CaMgBi (I4/mmm)

The starting structure is a calculated one from the Alexandria database (agm005676761).

We optimised the atoms and lattice with plane-wave r2SCAN in our DFT code, keeping the symmetry. For comparison we relaxed it with PBEsol (our DFT code) and the machine-learned potential PET-OMat-S.

Computing times, on virtual CPUs of a shared AMD EPYC server
Method | k-points | One run
r2SCAN (our DFT code) | 8×8×8 | 61 s on 1 CPU
r2SCAN (VASP) | 8×8×8 | not given
PBEsol (our DFT code) | 8×8×8 | 26 s on 1 CPU
r2SCAN+SOC (our DFT code) | 8×8×8 | 72 s on 2 CPUs
v2-sregTM (VASP) | 8×8×8 | not given
HSE06 (our DFT code) | 4×4×4 | 72 s on 2 CPUs
HSEsol (VASP) | 4×4×4 | not given
PET-OMat-S | n/a | under 1 s on 1 CPU
One run is the wall time to compute the 6-atom cell from scratch, at fixed geometry with those k-points, plus any analysis of its bands, orbitals and charges, which differs between methods.

The density of states is a broadened average over interpolated bands, and can be 20% or more from the value at the Fermi level itself.

Property | Method and value
Formation energy (eV/atom) | r2SCAN gives −0.718, PBEsol gives −0.642, PET-OMat-S gives −0.562
Volume per atom (Å³) | r2SCAN gives 28.21, PBEsol gives 27.55, PET-OMat-S gives 28.75
Bulk modulus (GPa) | PBEsol gives 41, PET-OMat-S gives 36
Density of states at E_F (states/eV per atom) | r2SCAN gives 0.20, PBEsol gives 0.24
Shear modulus (GPa) | PBEsol gives 26, PET-OMat-S gives 22
Debye temperature from elasticity (K) | PBEsol gives 236, PET-OMat-S gives 219
Highest phonon at Γ (cm⁻¹) | PBEsol gives 233, PET-OMat-S gives 214

It has no band gap in r2SCAN.

At 0 K, PBEsol finds no imaginary vibration at the zone centre.

The crystal is tetragonal (I4/mmm). Its primitive cell in POSCAR format:
CaMgBi
1.0
0 -4.5415 0
-4.5415 0 0
2.2708 -2.2708 -8.2063
Mg Ca Bi
2 2 2
Direct
0.5 0 0
0 0.5 0
0.1659 0.8341 0.6683
0.8341 0.1659 0.3317
0.3664 0.6336 0.2673
0.6336 0.3664 0.7327